Relaxed structures: Co2Au3In2Bi

Hydrostatic pressure was applied to Co2Au3In2Bi. The atoms and the lattice relaxed at each pressure.

Co2Au3In2Bi (Pmm2), spin-polarized, unstable to distortion according to a learned potential, relaxed in PBEsol (VASP):
{"group": "Pmm2", "cell": {"a": 4.374, "b": 6.482, "c": 5.231}, "sites": [["Au", "1b", 0, 0.5, 0.6338], ["Au", "2h", 0.5, 0.2715, 0.8352], ["Bi", "1c", 0.5, 0, 0.3126], ["Co", "2g", 0, 0.3232, 0.1324], ["In", "1a", 0, 0, 0.7991], ["In", "1d", 0.5, 0.5, 0.3191]]}

Co2Au3In2Bi (Pmm2), at 4 GPa, spin-polarized, relaxed in PBEsol (VASP):
{"group": "Pmm2", "cell": {"a": 4.351, "b": 6.32, "c": 5.178}, "sites": [["Au", "1b", 0, 0.5, 0.6353], ["Au", "2h", 0.5, 0.2699, 0.8339], ["Bi", "1c", 0.5, 0, 0.3115], ["Co", "2g", 0, 0.3155, 0.1401], ["In", "1a", 0, 0, 0.7872], ["In", "1d", 0.5, 0.5, 0.318]]}

Co2Au3In2Bi (Pmm2), at 8 GPa, spin-polarized, relaxed in PBEsol (VASP):
{"group": "Pmm2", "cell": {"a": 4.328, "b": 6.199, "c": 5.11}, "sites": [["Au", "1b", 0, 0.5, 0.6381], ["Au", "2h", 0.5, 0.2686, 0.8317], ["Bi", "1c", 0.5, 0, 0.3092], ["Co", "2g", 0, 0.3046, 0.1495], ["In", "1a", 0, 0, 0.7756], ["In", "1d", 0.5, 0.5, 0.3148]]}

Co2Au3In2Bi (Pmm2), at 12 GPa, spin-polarized, relaxed in PBEsol (VASP):
{"group": "Pmm2", "cell": {"a": 4.258, "b": 6.107, "c": 5.035}, "sites": [["Au", "1b", 0, 0.5, 0.6337], ["Au", "2h", 0.5, 0.2685, 0.8299], ["Bi", "1c", 0.5, 0, 0.3033], ["Co", "2g", 0, 0.2535, 0.1791], ["In", "1a", 0, 0, 0.7459], ["In", "1d", 0.5, 0.5, 0.299]]}
